Computed properties of CdZn5S3O3 (P3m1)

This crystal was modelled from CdZn5O6 (P3m1; itself made from ZnO by substitution) by replacing 50% of the O by S in an ordered pattern.

Our DFT code relaxed the cell in LDA, with our DFT code's soft PAW datasets, plane waves to 420 eV, Gaussian smearing of 0.02 eV. That geometry also served for the hybrid HSE06 (VASP). A copy was also relaxed with the machine-learned potential SevenNet-0.

Computing times, on virtual CPUs of a shared Intel Xeon (Granite Rapids) server
Method | k-points | One run
LDA (our DFT code) | 8×8×2 | 1.8 min on 1 CPU
r2SCAN (our DFT code) | 8×8×2 | 48 s on 1 CPU
HSE06 (VASP) | 4×4×1 | not given
SevenNet-0 | n/a | under 1 s on 1 CPU
One run is the wall time to compute the 12-atom cell from scratch, at fixed geometry with those k-points, plus any analysis of its bands, orbitals and charges, which differs between methods.

The formation energy's elemental references include the S8 molecule.

data_CdZn5S3O3
_symmetry_space_group_name_H-M 'P3m1'
_symmetry_Int_Tables_number 156
_cell_length_a 3.529
_cell_length_b 3.529
_cell_length_c 17.262
_cell_angle_alpha 90
_cell_angle_beta 90
_cell_angle_gamma 120
loop_
_atom_site_label
_atom_site_fract_x
_atom_site_fract_y
_atom_site_fract_z
O1 0.6667 0.3333 0.2816
S1 0.3333 0.6667 0.1179
O2 0.6667 0.3333 0.633
S2 0.3333 0.6667 0.468
O3 0.6667 0.3333 0.9578
S3 0.3333 0.6667 0.7932
Zn1 0.6667 0.3333 0.1704
Zn2 0.3333 0.6667 0.9857
Zn3 0.6667 0.3333 0.5213
Zn4 0.6667 0.3333 0.8459
Zn5 0.3333 0.6667 0.661
Cd1 0.3333 0.6667 0.3248

Property | Method and value
Band gap (eV) | LDA gives 0.00, HSE06 gives 1.04
Formation energy (eV/atom) | LDA gives −1.105, SevenNet-0 gives −0.975
Volume per atom (Å³) | LDA gives 15.51, SevenNet-0 gives 16.86
Bulk modulus (GPa) | LDA gives 104, SevenNet-0 gives 75

It has no band gap in LDA.

At 0 K, LDA finds no imaginary vibration at the zone centre. Its LDA energy of mixing from CdZn5O6 and CdZn5S6 in the P3m1 structure is +104 meV/atom.